Cubic WPt7 from first principles

This crystal was built from CrPt7 (Fm-3m) by replacing Cr by W.

The geometry is from r2SCAN (VASP, 500 eV cutoff) under symmetry constraints. Single-point runs followed with the hybrid HSE06 (VASP). Values from PBEsol (VASP) and the machine-learned potential PET-OMat-S follow a separate relaxation.

Computing times, on virtual CPUs of a shared Intel Xeon server
Method | k-points | One run
r2SCAN (VASP) | 8×8×8 | not given
r2SCAN (GPAW) | 8×8×8 | 2.5 min on 8 CPUs
PBEsol (VASP) | 8×8×8 | not given
OFR2 (VASP) | 8×8×8 | not given
LAK (VASP) | 8×8×8 | not given
HSE06 (VASP) | 6×6×6 | not given
PET-OMat-S | n/a | under 1 s on 1 CPU
One run is the wall time to compute the 8-atom cell from scratch, at fixed geometry with those k-points, plus any analysis of its bands, orbitals and charges, which differs between methods. HSE06 (VASP) takes its exact exchange from every second k-point along each axis.

HSE06 tends to make a metal's bands too wide and its moments too large, so a GGA is often nearer to measurement. The density of states is a broadened average over interpolated bands, and can be 20% or more from the value at the Fermi level itself.

The crystal is cubic (Fm-3m). Its primitive cell in JSON:
{"lattice_angstrom": [[0.0, 3.9445, 3.9445], [3.9445, 0.0, 3.9445], [3.9445, 3.9445, 0.0]], "species": ["W", "Pt", "Pt", "Pt", "Pt", "Pt", "Pt", "Pt"], "fractional": [[0.0, 0.0, 0.0], [0.5, 0.5, 0.5], [0.5, 0.0, 0.0], [0.5, 0.0, 0.5], [0.0, 0.5, 0.5], [0.0, 0.5, 0.0], [0.5, 0.5, 0.0], [0.0, 0.0, 0.5]]}

Property | r2SCAN | HSE06 | PBEsol | PET-OMat-S
Formation energy (eV/atom) | −0.057 | n/a | −0.075 | −0.082
Volume per atom (Å³) | 15.34 | n/a | 15.06 | 15.58
Bulk modulus (GPa) | 288 | n/a | 301 | 250
Density of states at E_F (states/eV per atom) | 1.27 | 0.71 | 1.33 | n/a
Shear modulus (GPa) | 77 | n/a | 88 | 71
Debye temperature from elasticity (K) | 259 | n/a | 276 | 249

It has no band gap in r2SCAN, and the states at the Fermi level are mainly Pt d. It has none in HSE06 either.

At 0 K, PET-OMat-S finds no imaginary vibration in a supercell of 64 atoms.